Relaxed structures: CaCu2TiS4

In CaCu2TiS4 at 3 GPa, every Ti atom was replaced by V, Zr or Hf. Each began in the structure of CaCu2TiS4, and the atoms and the lattice relaxed at 3 GPa within its symmetry.

CaCu2TiS4 (I222), at 3 GPa, relaxed in WC (GPAW):
{"group": "I222", "cell": {"a": 6.008, "b": 6.486, "c": 7.34}, "sites": [["Ca", "2a", 0, 0, 0], ["Cu", "4j", 0, 0.5, 0.1733], ["S", "8k", 0.2054, 0.2122, 0.6782], ["Ti", "2c", 0, 0, 0.5]]}

CaCu2VS4 (I-42m), at 3 GPa, spin-polarized, relaxed in r2SCAN (VASP):
{"group": "I-42m", "cell": {"a": 5.786, "c": 9.349}, "sites": [["Ca", "2a", 0, 0, 0], ["Cu", "4d", 0, 0.5, 0.25], ["S", "8i", 0.2149, 0.2149, 0.3573], ["V", "2b", 0, 0, 0.5]]}

CaCu2VS4 (started in I-42m), at 3 GPa, spin-polarized, relaxed in PBEsol (VASP):
{"group": "I222", "cell": {"a": 5.695, "b": 5.696, "c": 9.392}, "sites": [["Ca", "2a", 0, 0, 0], ["Cu", "4j", 0, 0.5, 0.2499], ["S", "8k", 0.2144, 0.2146, 0.6429], ["V", "2c", 0, 0, 0.5]]}

CaCu2ZrS4 (I222), at 3 GPa, relaxed in r2SCAN (VASP):
{"group": "I222", "cell": {"a": 6.196, "b": 6.721, "c": 7.475}, "sites": [["Ca", "2a", 0, 0, 0], ["Cu", "4j", 0, 0.5, 0.1687], ["S", "8k", 0.2235, 0.2085, 0.6883], ["Zr", "2c", 0, 0, 0.5]]}

CaCu2ZrS4 (I222), at 3 GPa, relaxed in PBEsol (VASP):
{"group": "I222", "cell": {"a": 6.106, "b": 6.588, "c": 7.34}, "sites": [["Ca", "2a", 0, 0, 0], ["Cu", "4j", 0, 0.5, 0.1701], ["S", "8k", 0.2217, 0.2163, 0.6922], ["Zr", "2c", 0, 0, 0.5]]}

CaCu2HfS4 (I222), at 3 GPa, relaxed in r2SCAN (VASP):
{"group": "I222", "cell": {"a": 6.176, "b": 6.715, "c": 7.497}, "sites": [["Ca", "2a", 0, 0, 0], ["Cu", "4j", 0, 0.5, 0.1678], ["Hf", "2c", 0, 0, 0.5], ["S", "8k", 0.2204, 0.2068, 0.6848]]}

CaCu2HfS4 (I222), at 3 GPa, relaxed in PBEsol (VASP):
{"group": "I222", "cell": {"a": 6.086, "b": 6.6, "c": 7.378}, "sites": [["Ca", "2a", 0, 0, 0], ["Cu", "4j", 0, 0.5, 0.1686], ["Hf", "2c", 0, 0, 0.5], ["S", "8k", 0.2193, 0.2137, 0.6885]]}

CaCu2HfS4 (I222), at 3 GPa, relaxed in WC (GPAW):
{"group": "I222", "cell": {"a": 6.107, "b": 6.611, "c": 7.394}, "sites": [["Ca", "2a", 0, 0, 0], ["Cu", "4j", 0, 0.5, 0.1687], ["Hf", "2c", 0, 0, 0.5], ["S", "8k", 0.219, 0.2144, 0.6883]]}
